Relaxed structures from a DFT study of Sc on Zr's site in ZrSiO4 (I41/amd)

They can include metastable forms and reference structures, such as a clean host or a free molecule. Learned potentials proposed many of the starting structures, and made any amorphous part.

A periodic cell (O64ScSi16Zr15, charge -1), relaxed in r2SCAN:
96
Lattice="6.6226 -6.6226 5.988 6.6226 6.6226 5.988 -6.6226 -6.6226 5.988" pbc="T T T"
O -1.222 -1.656 2.673
O 1.222 -1.655 2.673
Si 0 -1.656 3.742
Zr 3.313 1.656 3.741
O 3.313 -2.877 4.166
O 3.313 -0.437 4.167
O 0 -2.879 4.81
O 0 -0.434 4.812
Zr 0 -4.972 5.236
Si 3.323 -1.657 5.247
O -4.524 -4.974 5.661
O -2.088 -4.966 5.666
O 2.088 -4.968 5.666
O 4.525 -4.974 5.66
O 2.089 1.654 5.666
O 4.525 1.661 5.661
O 2.083 -1.657 6.301
O 4.524 -1.656 6.325
Si -3.309 -4.969 6.736
Si 3.31 -4.969 6.735
Zr 0.001 -1.658 6.741
Sc 6.623 -1.655 6.736
Si 3.311 1.656 6.736
Zr 6.622 4.967 6.73
O 6.624 -3.754 7.147
O 6.623 0.442 7.146
O 0 -6.187 7.163
O 6.622 -6.197 7.171
O 0 -3.75 7.159
O 6.623 2.886 7.173
O -3.312 -6.191 7.805
O 3.313 -6.191 7.805
O -3.304 -3.755 7.811
O 3.306 -3.755 7.81
O 3.305 0.441 7.81
O 3.313 2.879 7.806
Zr -3.307 -8.278 8.238
Zr 3.307 -8.279 8.235
Si 0 -4.967 8.236
Si 6.623 -4.956 8.224
Zr 3.341 -1.657 8.221
Si 6.623 1.644 8.224
O -1.22 -8.278 8.649
O 1.22 -8.279 8.649
O -1.223 -1.656 8.656
O 1.223 -1.656 8.657
O 5.378 -1.657 8.7
O 7.866 -1.656 8.699
O -1.224 -4.964 9.3
O 1.225 -4.963 9.3
O 5.403 -4.966 9.305
O 7.843 -4.967 9.305
O 5.404 1.653 9.306
O 7.842 1.653 9.305
Si 0 -8.28 9.735
Zr 3.309 -4.966 9.729
Si 0 -1.657 9.73
Si 6.623 -1.657 9.724
Zr 3.311 1.653 9.729
Zr 9.935 1.653 9.73
O 3.311 -9.498 10.153
O 3.311 -7.059 10.155
O 3.305 -2.882 10.161
O 9.94 -2.882 10.161
O 3.305 -0.431 10.161
O 9.94 -0.432 10.16
O -0.001 -9.524 10.759
O 0.001 -7.038 10.763
O 0 -2.88 10.803
O 6.624 -2.877 10.81
O 0 -0.433 10.803
O 6.623 -0.437 10.811
Zr 0 -11.56 11.239
Si 3.301 -8.279 11.235
Zr 0 -4.999 11.24
Zr 6.624 -4.964 11.222
Si 3.31 -1.656 11.224
Si 9.936 -1.656 11.224
O 2.098 -4.961 11.648
O 4.535 -4.968 11.654
O 2.1 -8.28 12.313
O 4.541 -8.279 12.289
O 2.093 -1.657 12.302
O 4.53 -1.657 12.296
O 8.715 -1.656 12.296
O 11.153 -1.656 12.301
Si 3.313 -4.967 12.723
Zr 6.623 -1.656 12.724
O 6.624 -6.186 13.146
O 6.623 -3.749 13.151
O 3.317 -6.182 13.798
O 3.311 -3.745 13.793
Zr 3.281 -8.28 14.209
Si 6.623 -4.97 14.223
O 5.397 -4.975 15.286
O 7.848 -4.974 15.287

A periodic cell (O64ScSi16Zr15, charge +1), relaxed in r2SCAN:
96
Lattice="6.6226 -6.6226 5.988 6.6226 6.6226 5.988 -6.6226 -6.6226 5.988" pbc="T T T"
O -1.199 -1.697 2.659
O 1.236 -1.664 2.706
Si -0.006 -1.673 3.754
Zr 3.307 1.644 3.757
O 3.319 -2.861 4.168
O 3.273 -0.429 4.18
O -0.058 -2.878 4.846
O -0.069 -0.461 4.839
Zr -0.011 -4.985 5.231
Si 3.272 -1.65 5.249
O 4.52 -4.955 5.66
O -4.534 -4.943 5.674
O -2.096 -4.945 5.672
O 2.076 -4.908 5.653
O 4.54 1.629 5.662
O 2.095 1.659 5.678
O 2.04 -1.672 6.311
O 4.482 -1.607 6.323
Si -3.315 -4.939 6.749
Si 3.298 -4.936 6.725
Zr -0.009 -1.674 6.735
Si 3.323 1.649 6.742
Zr 6.662 4.963 6.759
Sc 6.435 -1.743 6.856
O 0.043 -6.2 7.149
O 6.577 0.427 7.097
O 6.623 -6.214 7.184
O -0.059 -3.752 7.193
O 6.638 -3.777 7.17
O 6.638 2.868 7.164
O -3.295 -6.168 7.82
O 3.292 -6.17 7.769
O -3.346 -3.72 7.833
O 3.315 -3.722 7.81
O 3.29 0.436 7.822
O 3.351 2.874 7.806
Zr 3.36 -8.269 8.175
Si 0.007 -4.996 8.24
Si 6.633 -4.983 8.245
Si 6.607 1.611 8.211
Zr -3.293 -8.26 8.261
Zr 3.312 -1.635 8.258
O 1.269 -8.424 8.594
O 7.883 -1.675 8.614
O -1.172 -8.15 8.749
O -1.201 -1.656 8.66
O 1.225 -1.665 8.653
O 5.391 -1.681 8.715
O 1.23 -4.959 9.311
O 5.411 -4.956 9.315
O 7.846 -5.004 9.328
O 5.396 1.631 9.303
O 7.826 1.64 9.293
O -1.182 -5.082 9.357
Si 0.095 -8.467 9.686
Zr 3.327 -4.915 9.71
Si 0.025 -1.659 9.737
Si 6.669 -1.672 9.713
Zr 3.304 1.659 9.735
Zr 9.922 1.68 9.733
O 3.411 -7.01 10.037
O 3.249 -9.475 10.14
O 3.317 -2.853 10.179
O 9.995 -2.878 10.191
O 3.313 -0.419 10.18
O 9.964 -0.426 10.188
O -0.098 -9.578 10.795
O 0.609 -7.211 10.811
O 0.015 -2.883 10.81
O 6.679 -2.882 10.803
O 0.023 -0.455 10.816
O 6.671 -0.452 10.788
Si 3.225 -8.187 11.091
Zr -0.013 -11.62 11.25
Zr 6.621 -4.973 11.234
Zr 0.026 -4.913 11.258
Si 3.338 -1.637 11.255
Si 9.976 -1.65 11.25
O 2.107 -4.948 11.65
O 1.637 -7.847 11.733
O 4.535 -4.979 11.661
O 8.744 -1.654 12.289
O 2.121 -1.648 12.333
O 4.563 -1.645 12.329
O 11.198 -1.649 12.305
O 4.18 -8.261 12.369
Si 3.318 -4.965 12.738
Zr 6.656 -1.664 12.7
O 6.614 -6.21 13.146
O 6.581 -3.756 13.164
O 3.256 -6.193 13.809
O 3.341 -3.737 13.808
Si 6.608 -4.992 14.226
Zr 3.343 -8.261 14.358
O 5.384 -5.029 15.289
O 7.834 -4.971 15.294

A periodic cell (O168ScSi42Zr41, charge -1), relaxed in r2SCAN:
252
Lattice="-13.2452 0 5.988 -6.6226 -13.2452 0 3.3113 3.3113 14.9701" pbc="T T T"
O -4.52 -8.278 0.338
Si -3.308 -4.965 0.749
O -6.623 -12.819 1.186
O -6.622 -10.381 1.159
O -9.934 -12.813 1.82
O -3.302 -6.178 1.826
O -3.31 -3.743 1.82
Si -6.623 -11.579 2.238
Si -6.622 -4.979 2.239
Zr -3.311 -1.655 2.246
O -7.865 -8.279 2.71
O -5.381 -8.278 2.71
O -5.401 -1.654 2.672
O -1.221 -1.657 2.672
O -12.028 -11.596 3.318
O -7.841 -11.588 3.321
O -7.84 -4.968 3.321
O -5.404 -4.969 3.322
Zr -9.931 -11.584 3.74
Si -6.624 -8.278 3.736
Zr -9.93 -4.973 3.741
Zr -3.315 -4.972 3.741
Si -6.622 -1.657 3.742
O -9.944 -9.504 4.174
O -9.945 -7.053 4.174
O -3.303 -7.053 4.174
O -9.934 -2.877 4.167
O -3.311 -2.876 4.168
O -3.311 -0.435 4.168
O -13.238 -9.498 4.812
O -6.624 -9.496 4.825
O -13.238 -7.056 4.812
O -6.624 -7.061 4.825
O -6.622 -2.876 4.816
O -6.623 -0.437 4.816
O -0.001 -0.436 4.816
Zr -13.245 -11.587 5.237
Zr -6.623 -11.581 5.235
Si -9.941 -8.278 5.237
Zr -13.244 -4.964 5.239
Zr -6.621 -4.975 5.235
Si -9.933 -1.657 5.239
Si -3.311 -1.656 5.239
O -17.768 -11.597 5.66
O -15.333 -11.59 5.665
O -11.155 -11.594 5.665
O -8.714 -11.591 5.666
O -11.153 -4.962 5.666
O -8.713 -4.966 5.667
O -4.53 -4.965 5.667
O -2.09 -4.964 5.667
O -15.327 -8.278 6.299
O -11.157 -8.278 6.316
O -8.721 -8.279 6.313
O -4.529 -8.279 6.313
O -11.151 -1.657 6.312
O -8.713 -1.657 6.311
O -4.53 -1.656 6.312
O -2.091 -1.656 6.312
Si -16.554 -11.591 6.736
Si -9.935 -11.591 6.736
Zr -13.257 -8.276 6.737
Zr -6.626 -8.278 6.728
Si -9.933 -4.966 6.737
Si -3.31 -4.966 6.739
Zr -6.622 -1.658 6.735
Zr -13.246 -1.643 6.733
O -13.244 -10.371 7.161
O -6.625 -10.37 7.163
O -13.244 -6.182 7.161
O -6.624 -6.187 7.164
O -13.244 -3.743 7.161
O -6.623 -3.747 7.162
O -6.623 0.435 7.162
O 0 0.436 7.162
O -16.548 -10.378 7.813
O -9.936 -10.372 7.81
O -9.935 -6.185 7.81
O -3.31 -6.187 7.81
O -9.932 -3.747 7.811
O -3.31 -3.746 7.81
O -9.933 0.432 7.807
O -3.312 0.434 7.809
Si -13.246 -11.59 8.233
Zr -16.596 -8.278 8.217
Zr -9.94 -8.279 8.23
Zr -3.315 -8.277 8.233
Si -13.244 -4.962 8.233
Si -6.622 -4.967 8.234
Zr -9.935 -1.654 8.234
Zr -3.311 -1.658 8.236
Si -0.001 1.656 8.233
O -14.474 -8.278 8.653
O -12.03 -8.278 8.661
O -7.847 -8.279 8.657
O -5.406 -8.28 8.657
O -12.024 -1.657 8.661
O -7.843 -1.656 8.658
O -5.404 -1.655 8.658
O -1.218 -1.655 8.658
O -18.651 -11.589 9.309
O -14.464 -11.593 9.307
O -12.026 -11.59 9.305
O -14.462 -4.961 9.308
O -12.024 -4.965 9.306
O -7.842 -4.966 9.306
O -5.402 -4.966 9.304
O -1.221 1.653 9.306
O 1.218 1.656 9.306
Zr -16.561 -11.583 9.729
Si -13.258 -8.278 9.726
Si -6.627 -8.279 9.728
Zr -9.931 -4.968 9.732
Zr -3.309 -4.968 9.739
Si -13.245 -1.654 9.73
Si -6.623 -1.656 9.731
Si 0.001 -1.655 9.731
Zr -3.312 1.653 9.732
O -16.549 -9.503 10.162
O -9.936 -9.501 10.155
O -9.936 -7.06 10.156
O -3.312 -7.063 10.154
O -9.933 -2.875 10.157
O -3.311 -2.871 10.154
O -9.932 -0.435 10.155
O -3.312 -0.437 10.153
O -13.25 -9.497 10.802
O -6.629 -9.499 10.8
O -13.251 -7.059 10.802
O -6.626 -7.059 10.8
O -13.244 -2.874 10.804
O -6.624 -2.876 10.801
O -6.625 -0.435 10.802
O 0.003 -0.434 10.801
Si -16.556 -8.278 11.225
Si -9.935 -8.281 11.227
Si -3.312 -8.28 11.23
Zr -13.246 -4.967 11.227
Zr -6.614 -4.968 11.232
Si -9.932 -1.654 11.228
Si -3.311 -1.654 11.232
Zr -6.624 1.655 11.227
Zr -0.001 1.656 11.23
O -4.527 -4.967 11.642
O -2.092 -4.967 11.642
O -17.777 -11.592 11.654
O -15.337 -11.592 11.654
O -11.153 -4.968 11.652
O -8.715 -4.968 11.652
O -4.532 1.65 11.653
O -2.094 1.65 11.652
O 2.092 1.662 11.653
O -15.337 -8.278 12.303
O -11.156 -8.281 12.298
O -8.715 -8.281 12.299
O -4.538 -8.287 12.292
O -11.152 -1.654 12.3
O -8.713 -1.655 12.3
O -4.536 -1.649 12.294
O -2.086 -1.647 12.294
Zr -13.248 -8.278 12.723
Zr -6.618 -8.275 12.725
Si -9.933 -4.969 12.726
Si -3.309 -4.967 12.73
Zr -13.245 -1.654 12.723
Zr -6.616 -1.66 12.727
Zr -0.005 -1.66 12.727
Si -3.313 1.643 12.729
Si -9.935 1.654 12.725
O -13.246 -10.37 13.149
O -6.628 -10.371 13.147
O -13.242 -6.186 13.149
O -6.622 -6.185 13.145
O -13.241 -3.747 13.149
O -6.621 -3.75 13.146
O -6.627 0.437 13.147
O 0.003 0.437 13.148
O -16.557 -10.371 13.797
O -9.936 -10.376 13.794
O -9.937 -6.19 13.795
O -3.311 -6.209 13.757
O -9.937 -3.747 13.795
O -3.31 -3.726 13.758
O -9.934 0.435 13.798
O -3.312 0.426 13.801
Zr -9.934 -8.283 14.222
Zr -3.312 -8.238 14.237
Si -13.241 -4.966 14.223
Si -6.612 -4.967 14.229
Zr -9.932 -1.658 14.222
Zr -3.31 -1.696 14.238
Si -6.624 1.655 14.221
Si -0.001 1.656 14.221
O -14.465 -8.279 14.646
O -12.027 -8.28 14.644
O -7.847 -8.28 14.646
O -5.412 -8.286 14.642
O -12.025 -1.654 14.645
O -7.846 -1.655 14.648
O -5.411 -1.648 14.642
O -1.211 -1.648 14.642
O -14.463 -4.966 15.291
O -12.022 -4.967 15.295
O -7.853 -4.967 15.281
O -5.414 -4.967 15.307
O -7.844 1.656 15.293
O -5.406 1.655 15.294
O -1.219 1.656 15.293
O 1.218 1.656 15.293
Si -13.245 -8.279 15.718
Si -6.626 -8.28 15.718
Zr -9.923 -4.969 15.724
Sc -3.312 -4.967 15.72
Si -6.624 -1.653 15.719
Zr -3.312 1.642 15.715
Zr -9.935 1.658 15.721
O -16.557 -9.498 16.14
O -9.936 -9.503 16.142
O -9.936 -7.064 16.142
O -9.934 -2.872 16.143
O -3.311 -2.865 16.13
O -9.935 -0.433 16.145
O -3.311 -0.427 16.156
O -13.243 -9.499 16.789
O -13.243 -7.059 16.789
O -6.632 -7.066 16.795
O -13.242 -2.875 16.789
O -6.63 -2.867 16.796
O -6.624 -0.432 16.79
Si -9.936 -8.283 17.215
Zr -13.247 -4.967 17.22
Zr -6.585 -4.967 17.2
Si -9.934 -1.653 17.217
Zr -6.622 1.656 17.218
O -11.148 -4.967 17.641
O -8.706 -4.966 17.635
O -8.715 1.661 17.642
O -4.532 1.656 17.642
O -15.332 -8.287 18.281
O -11.155 -8.28 18.287
O -11.155 -1.654 18.288
O -8.715 -1.649 18.289
Zr -13.251 -8.274 18.714
Si -9.923 -4.965 18.709
Si -9.934 1.668 18.717
O -13.246 -6.185 19.134
O -13.246 -3.749 19.134
O -6.619 2.874 19.137
O -9.934 0.441 19.783
O -9.934 2.884 19.79
Si -13.256 -4.967 20.216
O -12.021 -1.654 20.636

A periodic cell (O168ScSi42Zr41, charge +1), relaxed in r2SCAN:
252
Lattice="-13.2452 0 5.988 -6.6226 -13.2452 0 3.3113 3.3113 14.9701" pbc="T T T"
Si -3.306 -4.975 0.754
O -6.63 -12.838 1.186
O -6.625 -10.405 1.179
O -9.949 -12.803 1.826
O -3.355 -6.196 1.836
O -3.304 -3.752 1.822
Si -6.634 -4.998 2.22
Zr -3.311 -1.649 2.242
Si -6.629 -11.612 2.254
O -5.381 -8.281 2.631
O -7.865 -8.294 2.726
O -5.405 -1.651 2.672
O -1.223 -1.663 2.666
O -12.04 -11.571 3.328
O -7.849 -11.598 3.328
O -7.845 -4.986 3.307
O -5.413 -4.988 3.301
Zr -9.941 -11.586 3.747
Si -6.593 -8.283 3.734
Zr -9.933 -4.966 3.74
Zr -3.324 -4.947 3.742
Si -6.625 -1.659 3.745
O -9.96 -9.498 4.175
O -9.954 -7.056 4.173
O -3.289 -7.059 4.209
O -9.933 -2.874 4.167
O -3.321 -2.871 4.162
O -3.319 -0.432 4.165
O -13.315 -9.486 4.837
O -6.582 -9.499 4.811
O -13.322 -7.076 4.826
O -6.589 -7.064 4.811
O -6.623 -2.88 4.815
O -6.63 -0.438 4.818
O -0.003 -0.439 4.811
Zr -13.26 -11.601 5.244
Zr -6.63 -11.59 5.241
Si -9.95 -8.277 5.241
Zr -13.246 -4.965 5.233
Zr -6.625 -4.97 5.231
Si -9.934 -1.654 5.24
Si -3.317 -1.651 5.236
O -17.787 -11.572 5.663
O -15.354 -11.555 5.67
O -11.169 -11.585 5.672
O -8.726 -11.586 5.665
O -11.158 -4.975 5.666
O -8.714 -4.97 5.66
O -4.531 -4.964 5.654
O -2.09 -4.96 5.658
O -11.183 -8.275 6.308
O -8.729 -8.277 6.311
O -4.528 -8.278 6.337
O -11.153 -1.657 6.312
O -8.714 -1.653 6.315
O -4.534 -1.651 6.311
O -2.096 -1.654 6.304
O -15.703 -8.255 6.367
Si -16.575 -11.559 6.745
Si -9.944 -11.586 6.739
Zr -13.243 -8.282 6.726
Zr -6.626 -8.276 6.736
Si -9.933 -4.968 6.734
Si -3.311 -4.966 6.727
Zr -13.245 -1.671 6.736
Zr -6.623 -1.66 6.742
O -13.275 -10.359 7.166
O -6.634 -10.361 7.158
O -13.268 -6.206 7.157
O -6.611 -6.185 7.164
O -13.249 -3.764 7.154
O -6.61 -3.749 7.167
O -6.631 0.442 7.16
O -0.003 0.448 7.152
O -9.943 -10.366 7.811
O -16.624 -10.334 7.82
O -9.933 -6.188 7.806
O -3.314 -6.184 7.806
O -9.929 -3.747 7.805
O -3.317 -3.746 7.801
O -3.319 0.439 7.815
O -9.937 0.458 7.81
Si -13.257 -11.587 8.236
Si -6.629 -11.582 8.23
Zr -9.927 -8.278 8.239
Si -13.253 -4.98 8.228
Si -6.611 -4.967 8.242
Zr -9.933 -1.651 8.228
Zr -3.309 -1.651 8.228
Zr -3.313 -8.285 8.251
Zr -16.532 -8.267 8.371
O -14.453 -8.283 8.642
O -12.027 -8.284 8.641
O -1.221 -1.622 8.634
O -7.843 -8.264 8.659
O -5.408 -8.278 8.659
O -12.023 -1.661 8.653
O -5.397 -1.662 8.658
O -7.837 -1.649 8.663
O -18.656 -11.612 9.318
O -14.478 -11.587 9.306
O -12.035 -11.584 9.305
O -14.475 -4.981 9.297
O -12.029 -4.978 9.294
O -7.832 -4.967 9.312
O -5.395 -4.967 9.331
O -1.226 1.659 9.304
O 1.216 1.667 9.3
Zr -16.571 -11.604 9.739
Si -13.231 -8.284 9.727
Si -6.624 -8.266 9.732
Zr -9.929 -4.966 9.72
Zr -3.3 -4.967 9.696
Si -13.245 -1.657 9.722
Si -6.615 -1.657 9.732
Si 0.001 -1.629 9.7
Zr -3.317 1.652 9.732
O -9.936 -7.061 10.15
O -9.927 -2.876 10.146
O -3.266 -2.889 10.15
O -9.929 -0.438 10.148
O -16.532 -9.495 10.197
O -9.936 -9.5 10.154
O -3.353 -7.06 10.168
O -3.339 -0.448 10.176
O -13.249 -9.501 10.798
O -6.635 -9.488 10.801
O -13.247 -7.063 10.791
O -6.607 -7.047 10.808
O -13.246 -2.877 10.79
O -6.612 -2.875 10.807
O -6.593 -0.442 10.812
O 0.005 -0.419 10.788
Si -9.932 -8.278 11.225
Si -3.324 -8.296 11.23
Zr -13.243 -4.965 11.208
Zr -6.626 -4.959 11.243
Si -9.927 -1.659 11.22
Si -3.297 -1.68 11.233
Zr -6.627 1.653 11.229
Zr 0.001 1.677 11.22
Si -16.546 -8.278 11.276
O -2.049 -5.109 11.573
O -11.148 -4.965 11.636
O -8.709 -4.968 11.644
O 2.091 1.653 11.646
O -17.775 -11.592 11.652
O -15.336 -11.602 11.654
O -4.485 -4.851 11.739
O -4.532 1.657 11.656
O -2.093 1.656 11.653
O -15.324 -8.277 12.33
O -11.152 -8.28 12.296
O -8.714 -8.274 12.298
O -4.544 -8.32 12.297
O -11.148 -1.654 12.289
O -8.707 -1.653 12.293
O -2.076 -1.643 12.304
O -4.486 -1.767 12.351
Zr -13.235 -8.283 12.727
Zr -6.625 -8.277 12.729
Si -3.216 -5.155 12.674
Si -9.933 -4.965 12.713
Zr -6.623 -1.657 12.729
Zr -13.243 -1.644 12.706
Zr 0.02 -1.606 12.689
Si -9.934 1.653 12.726
Si -3.311 1.671 12.723
O -13.246 -10.375 13.147
O -6.631 -10.362 13.148
O -13.235 -6.188 13.121
O -13.235 -3.737 13.122
O 0.004 0.453 13.145
O -6.621 -6.181 13.15
O -6.657 -3.745 13.152
O -6.608 0.431 13.152
O -16.555 -10.371 13.796
O -9.933 -10.364 13.802
O -3.392 -6.271 13.781
O -9.935 -6.184 13.787
O -2.695 -3.905 13.801
O -9.931 -3.746 13.786
O -9.933 0.435 13.798
O -3.312 0.447 13.802
Zr -9.933 -8.272 14.218
Zr -3.328 -8.316 14.243
Si -13.237 -4.962 14.178
Si -6.647 -4.963 14.224
Zr -9.93 -1.655 14.212
Si -6.619 1.653 14.223
Si -0.003 1.669 14.223
Zr -3.285 -1.579 14.252
O -12.024 -8.287 14.639
O -7.851 -8.268 14.649
O -7.835 -1.656 14.641
O -5.395 -1.665 14.641
O -12.021 -1.632 14.623
O -1.204 -1.644 14.637
O -14.464 -8.273 14.655
O -5.416 -8.29 14.651
O -1.679 -4.538 14.715
O -14.457 -4.963 15.246
O -12.02 -4.967 15.255
O -7.862 -4.978 15.3
O -5.433 -4.923 15.291
O -7.84 1.652 15.293
O -5.398 1.657 15.295
O -1.224 1.659 15.294
O 1.216 1.659 15.294
Si -13.239 -8.287 15.718
Si -6.633 -8.273 15.724
Zr -9.928 -4.969 15.706
Si -6.617 -1.66 15.717
Zr -9.934 1.649 15.713
Zr -3.313 1.679 15.735
Sc -3.495 -5.054 15.847
O -16.552 -9.504 16.136
O -9.941 -7.054 16.14
O -9.938 -2.881 16.136
O -3.35 -2.866 16.073
O -9.922 -0.44 16.135
O -3.303 -0.428 16.145
O -9.939 -9.489 16.151
O -13.254 -2.86 16.734
O -13.243 -9.502 16.794
O -13.22 -7.063 16.781
O -6.625 -7.051 16.794
O -6.635 -2.876 16.794
O -6.616 -0.438 16.788
Zr -13.214 -4.961 17.122
Si -9.944 -8.267 17.221
Zr -6.638 -4.961 17.23
Si -9.925 -1.659 17.206
Zr -6.625 1.653 17.215
O -11.156 -4.994 17.61
O -8.715 1.647 17.637
O -4.532 1.656 17.642
O -8.724 -4.965 17.662
O -15.343 -8.286 18.283
O -11.164 -8.271 18.295
O -8.715 -1.673 18.289
O -11.147 -1.642 18.274
Zr -13.258 -8.284 18.711
Si -9.962 -4.974 18.708
Si -9.936 1.644 18.707
O -13.159 -3.7 19
O -13.321 -6.163 19.108
O -6.625 2.879 19.141
O -9.938 0.424 19.78
O -9.933 2.856 19.787
Si -13.339 -4.876 20.056
O -12.024 -1.674 20.634

A periodic cell (O64ScSi16Zr15, charge +1), relaxed in HSE06:
96
Lattice="6.6226 -6.6226 5.988 6.6226 6.6226 5.988 -6.6226 -6.6226 5.988" pbc="T T T"
O -1.197 -1.688 2.659
O 1.23 -1.66 2.703
Si -0.007 -1.671 3.756
Zr 3.308 1.643 3.761
O 3.316 -2.856 4.164
O 3.288 -0.436 4.174
O -0.062 -0.467 4.848
O -0.054 -2.872 4.854
Zr -0.008 -4.985 5.229
Si 3.282 -1.651 5.25
O 2.083 -4.914 5.649
O 4.517 -4.953 5.652
O -4.528 -4.944 5.672
O -2.1 -4.944 5.67
O 4.536 1.633 5.657
O 2.101 1.652 5.672
O 2.051 -1.667 6.314
O 4.483 -1.614 6.33
Si 3.302 -4.938 6.724
Zr 0.012 -1.672 6.735
Si 3.324 1.647 6.742
Si -3.314 -4.94 6.752
Zr 6.661 4.971 6.762
Sc 6.433 -1.746 6.877
O 6.579 0.448 7.094
O 0.04 -6.195 7.152
O 6.624 -6.21 7.182
O -0.047 -3.756 7.185
O 6.63 -3.782 7.167
O 6.635 2.875 7.162
O -3.295 -6.164 7.827
O 3.298 -6.165 7.773
O -3.342 -3.728 7.842
O 3.319 -3.726 7.813
O 3.296 0.436 7.826
O 3.348 2.867 7.808
Zr 3.359 -8.273 8.169
Si 0.011 -4.991 8.244
Si 6.633 -4.982 8.246
Si 6.607 1.621 8.214
Zr -3.296 -8.264 8.258
Zr 3.314 -1.634 8.263
O 1.262 -8.431 8.582
O -1.193 -1.658 8.649
O 7.877 -1.673 8.617
O -1.164 -8.177 8.737
O 1.227 -1.666 8.651
O 5.4 -1.676 8.715
O 1.23 -4.951 9.316
O 5.416 -4.96 9.322
O 7.841 -5.002 9.333
O 5.399 1.638 9.309
O 7.821 1.646 9.3
O -1.176 -5.069 9.362
Si 0.097 -8.478 9.679
Zr 3.328 -4.914 9.71
Si 0.025 -1.655 9.734
Si 6.672 -1.669 9.721
Zr 3.304 1.658 9.733
Zr 9.923 1.679 9.73
O 3.39 -7.013 10.029
O 3.24 -9.466 10.13
O 9.993 -2.872 10.184
O 3.319 -2.849 10.175
O 3.313 -0.425 10.177
O 9.967 -0.432 10.181
O -0.09 -9.592 10.783
O 0.627 -7.239 10.812
O 0.015 -2.874 10.813
O 6.675 -2.877 10.81
O 0.023 -0.455 10.816
O 6.669 -0.453 10.8
Si 3.2 -8.185 11.084
Zr -0.012 -11.619 11.247
Zr 6.62 -4.974 11.238
Si 9.974 -1.651 11.249
Zr 0.028 -4.897 11.267
Si 3.337 -1.638 11.256
O 1.597 -7.857 11.693
O 4.53 -4.981 11.66
O 2.109 -4.946 11.651
O 8.749 -1.653 12.294
O 2.123 -1.648 12.338
O 4.556 -1.644 12.333
O 11.19 -1.65 12.311
O 4.131 -8.255 12.371
Si 3.317 -4.966 12.74
Zr 6.651 -1.667 12.697
O 6.617 -6.211 13.143
O 6.587 -3.768 13.154
O 3.258 -6.184 13.82
O 3.336 -3.742 13.814
Si 6.61 -4.996 14.225
Zr 3.348 -8.261 14.364
O 5.388 -5.023 15.289
O 7.833 -4.978 15.295

A periodic cell (O64ScSi16Zr15, charge -1), relaxed in HSE06:
96
Lattice="6.6226 -6.6226 5.988 6.6226 6.6226 5.988 -6.6226 -6.6226 5.988" pbc="T T T"
O -1.218 -1.657 2.667
O 1.218 -1.657 2.669
Si 0 -1.657 3.741
Zr 3.314 1.657 3.743
O 3.312 -2.871 4.161
O 3.312 -0.442 4.16
O 0 -2.874 4.816
O 0 -0.44 4.815
Zr 0 -4.972 5.233
Si 3.318 -1.656 5.247
O -4.52 -4.973 5.657
O -2.092 -4.968 5.662
O 2.093 -4.967 5.662
O 4.52 -4.973 5.657
O 2.091 1.654 5.661
O 4.521 1.66 5.657
O 2.083 -1.657 6.306
O 4.513 -1.656 6.327
Si -3.31 -4.97 6.736
Si 3.31 -4.969 6.736
Zr 0 -1.653 6.745
Sc 6.623 -1.656 6.735
Si 3.31 1.656 6.735
Zr 6.624 4.966 6.73
O 6.624 -3.767 7.144
O 6.623 0.455 7.144
O 0.001 -6.182 7.158
O 6.623 -6.195 7.165
O 0.001 -3.754 7.154
O 6.623 2.882 7.166
O -3.311 -6.187 7.81
O 3.312 -6.187 7.81
O -3.306 -3.76 7.815
O 3.306 -3.759 7.816
O 3.306 0.446 7.815
O 3.312 2.873 7.809
Zr -3.308 -8.281 8.234
Zr 3.308 -8.28 8.239
Si 0.001 -4.966 8.235
Si 6.623 -4.962 8.225
Zr 3.347 -1.656 8.218
Si 6.623 1.649 8.227
O -1.216 -8.278 8.643
O 1.216 -8.278 8.642
O -1.22 -1.658 8.653
O 1.22 -1.658 8.653
O 5.384 -1.656 8.698
O 7.862 -1.656 8.697
O -1.22 -4.962 9.302
O 1.222 -4.962 9.302
O 5.408 -4.967 9.311
O 7.838 -4.968 9.311
O 5.406 1.655 9.311
O 7.839 1.655 9.311
Si 0 -8.279 9.732
Zr 3.312 -4.966 9.732
Si 0 -1.657 9.729
Si 6.623 -1.656 9.728
Zr 3.308 1.653 9.73
Zr 9.938 1.653 9.728
O 3.312 -9.495 10.149
O 3.311 -7.063 10.149
O 3.305 -2.877 10.155
O 9.94 -2.877 10.156
O 3.306 -0.436 10.156
O 9.94 -0.436 10.156
O -0.001 -9.519 10.761
O 0.001 -7.04 10.763
O 0 -2.875 10.806
O 6.624 -2.873 10.817
O 0 -0.439 10.807
O 6.623 -0.441 10.818
Zr 0 -11.555 11.239
Si 3.306 -8.279 11.234
Zr 0 -5.004 11.239
Zr 6.621 -4.965 11.225
Si 3.31 -1.657 11.224
Si 9.936 -1.657 11.224
O 2.102 -4.962 11.645
O 4.531 -4.968 11.65
O 2.11 -8.28 12.315
O 4.539 -8.28 12.294
O 2.097 -1.656 12.304
O 4.527 -1.656 12.3
O 8.72 -1.656 12.301
O 11.148 -1.657 12.305
Si 3.313 -4.966 12.724
Zr 6.622 -1.658 12.724
O 6.624 -6.182 13.143
O 6.623 -3.753 13.148
O 3.316 -6.177 13.802
O 3.31 -3.749 13.798
Zr 3.276 -8.278 14.206
Si 6.623 -4.97 14.224
O 5.402 -4.974 15.292
O 7.844 -4.974 15.292
